Computed properties of HgIn2PbI4 (C2/m)

HgIn2PbI4 was modelled from HgIn2PbCl4 (C2/m) by replacing Cl by I.

Method
VASP relaxed the cell in r2SCAN, with PBE PAW potentials (In_d, I, Hg, Pb_d), a 450 eV cutoff, Gaussian smearing of 0.02 eV. That geometry also served for the hybrid HSE06 (VASP). A copy was also relaxed with PBEsol (GPAW).

Computing times, on virtual CPUs of a shared Intel Xeon server
Method | k-points | One run
r2SCAN (VASP) | 7×7×3 | not given
r2SCAN (GPAW) | 7×7×3 | 6.5 min on 8 CPUs
PBEsol (GPAW) | 7×7×3 | 3.5 min on 4 CPUs
HSE06 (VASP) | 4×4×2 | not given
One run is the wall time to compute the 8-atom cell from scratch, at fixed geometry with those k-points, plus any analysis of its bands, orbitals and charges, which differs between methods.

Spin-orbit coupling is left out of the properties listed below, though the crystal holds Hg, I and Pb. The formation energy's elemental references include the I2 molecule.

Structure
data_HgIn2PbI4
_symmetry_space_group_name_H-M 'C2/m'
_symmetry_Int_Tables_number 12
_cell_length_a 14.297
_cell_length_b 4.737
_cell_length_c 10.136
_cell_angle_alpha 90
_cell_angle_beta 112.97
_cell_angle_gamma 90
loop_
_atom_site_label
_atom_site_fract_x
_atom_site_fract_y
_atom_site_fract_z
I1 0.1635 0 0.326
I2 0.3746 0 0.0743
In1 0.1767 0 0.6842
Hg1 0 0.5 0.5
Pb1 0 0 0

Pb has 6 I at 3.22 to 3.23 Å.

Properties
Band gap (eV): r2SCAN gives 1.63, HSE06 gives 1.80, PBEsol gives 0.83
Formation energy (eV/atom): r2SCAN gives −0.659, PBEsol gives −0.578
Volume per atom (Å³): r2SCAN gives 39.50, PBEsol gives 35.96
Harmonic-mean electron mass (m_e): r2SCAN gives 0.334, PBEsol gives 0.248
Harmonic-mean hole mass (m_e): r2SCAN gives 0.59, PBEsol gives 0.30

In r2SCAN the gap is indirect; the valence edge is mainly In s, I p and Hg s.

Stability
At 0 K, the machine-learned potential PET-OMat-S+D3(BJ) finds a vibration that is very soft or unstable.